Relaxed structures: Au5Ag

In Au5Ag, every Au atom was replaced by Zn, Pd or Cd. Each began in the structure of Au5Ag, and the atoms and the lattice relaxed within its symmetry.

Au5Ag (P4/mmm), relaxed in PBEsol (our DFT code):
{"group": "P4/mmm", "cell": {"a": 2.898, "c": 12.096}, "sites": [["Ag", "1a", 0, 0, 0], ["Au", "1d", 0.5, 0.5, 0.5], ["Au", "2g", 0, 0, 0.333], ["Au", "2h", 0.5, 0.5, 0.1656]]}

Au5Ag (P4/mmm), relaxed in LDA (VASP):
{"group": "P4/mmm", "cell": {"a": 2.877, "c": 12.0}, "sites": [["Ag", "1a", 0, 0, 0], ["Au", "1d", 0.5, 0.5, 0.5], ["Au", "2g", 0, 0, 0.3326], ["Au", "2h", 0.5, 0.5, 0.1648]]}

Zn5Ag (P4/mmm), relaxed in r2SCAN (our DFT code):
{"group": "P4/mmm", "cell": {"a": 2.759, "c": 11.584}, "sites": [["Ag", "1a", 0, 0, 0], ["Zn", "1d", 0.5, 0.5, 0.5], ["Zn", "2g", 0, 0, 0.3386], ["Zn", "2h", 0.5, 0.5, 0.1773]]}

Zn5Ag (P4/mmm), relaxed in PBEsol (our DFT code):
{"group": "P4/mmm", "cell": {"a": 2.745, "c": 11.511}, "sites": [["Ag", "1a", 0, 0, 0], ["Zn", "1d", 0.5, 0.5, 0.5], ["Zn", "2g", 0, 0, 0.3379], ["Zn", "2h", 0.5, 0.5, 0.1759]]}

Zn5Ag (P4/mmm), relaxed in LDA (VASP):
{"group": "P4/mmm", "cell": {"a": 2.713, "c": 11.35}, "sites": [["Ag", "1a", 0, 0, 0], ["Zn", "1d", 0.5, 0.5, 0.5], ["Zn", "2g", 0, 0, 0.3378], ["Zn", "2h", 0.5, 0.5, 0.1761]]}

Zn5Ag (P4/mmm), relaxed in optPBE-vdW (VASP):
{"group": "P4/mmm", "cell": {"a": 2.835, "c": 11.854}, "sites": [["Ag", "1a", 0, 0, 0], ["Zn", "1d", 0.5, 0.5, 0.5], ["Zn", "2g", 0, 0, 0.3382], ["Zn", "2h", 0.5, 0.5, 0.1754]]}

Pd5Ag (P4/mmm), relaxed in LDA (VASP):
{"group": "P4/mmm", "cell": {"a": 2.724, "c": 11.701}, "sites": [["Ag", "1a", 0, 0, 0], ["Pd", "1d", 0.5, 0.5, 0.5], ["Pd", "2g", 0, 0, 0.3367], ["Pd", "2h", 0.5, 0.5, 0.1727]]}

Pd5Ag (P4/mmm), relaxed in optPBE-vdW (VASP):
{"group": "P4/mmm", "cell": {"a": 2.809, "c": 12.058}, "sites": [["Ag", "1a", 0, 0, 0], ["Pd", "1d", 0.5, 0.5, 0.5], ["Pd", "2g", 0, 0, 0.3373], ["Pd", "2h", 0.5, 0.5, 0.1735]]}

Cd5Ag (P4/mmm), relaxed in r2SCAN (our DFT code):
{"group": "P4/mmm", "cell": {"a": 3.086, "c": 13.008}, "sites": [["Ag", "1a", 0, 0, 0], ["Cd", "1d", 0.5, 0.5, 0.5], ["Cd", "2g", 0, 0, 0.3281], ["Cd", "2h", 0.5, 0.5, 0.1546]]}

Cd5Ag (P4/mmm), relaxed in LDA (VASP):
{"group": "P4/mmm", "cell": {"a": 3.006, "c": 12.695}, "sites": [["Ag", "1a", 0, 0, 0], ["Cd", "1d", 0.5, 0.5, 0.5], ["Cd", "2g", 0, 0, 0.328], ["Cd", "2h", 0.5, 0.5, 0.1551]]}

Cd5Ag (P4/mmm), relaxed in optPBE-vdW (VASP):
{"group": "P4/mmm", "cell": {"a": 3.164, "c": 13.274}, "sites": [["Ag", "1a", 0, 0, 0], ["Cd", "1d", 0.5, 0.5, 0.5], ["Cd", "2g", 0, 0, 0.3265], ["Cd", "2h", 0.5, 0.5, 0.1522]]}

Zn5Ag (P4/mmm), held on the lattice of Au5Ag, relaxed in r2SCAN (our DFT code):
{"group": "P4/mmm", "cell": {"a": 2.928, "c": 12.251}, "sites": [["Ag", "1a", 0, 0, 0], ["Zn", "1d", 0.5, 0.5, 0.5], ["Zn", "2g", 0, 0, 0.3397], ["Zn", "2h", 0.5, 0.5, 0.1768]]}

Zn5Ag (P4/mmm), held on the lattice of Au5Ag, relaxed in PBEsol (our DFT code):
{"group": "P4/mmm", "cell": {"a": 2.898, "c": 12.095}, "sites": [["Ag", "1a", 0, 0, 0], ["Zn", "1d", 0.5, 0.5, 0.5], ["Zn", "2g", 0, 0, 0.3378], ["Zn", "2h", 0.5, 0.5, 0.1731]]}

Zn5Ag (P4/mmm), held on the lattice of Au5Ag, relaxed in LDA (VASP):
{"group": "P4/mmm", "cell": {"a": 2.877, "c": 11.999}, "sites": [["Ag", "1a", 0, 0, 0], ["Zn", "1d", 0.5, 0.5, 0.5], ["Zn", "2g", 0, 0, 0.3375], ["Zn", "2h", 0.5, 0.5, 0.1725]]}

Zn5Ag (P4/mmm), held on the lattice of Au5Ag, relaxed in optPBE-vdW (VASP):
{"group": "P4/mmm", "cell": {"a": 2.968, "c": 12.423}, "sites": [["Ag", "1a", 0, 0, 0], ["Zn", "1d", 0.5, 0.5, 0.5], ["Zn", "2g", 0, 0, 0.3359], ["Zn", "2h", 0.5, 0.5, 0.1708]]}
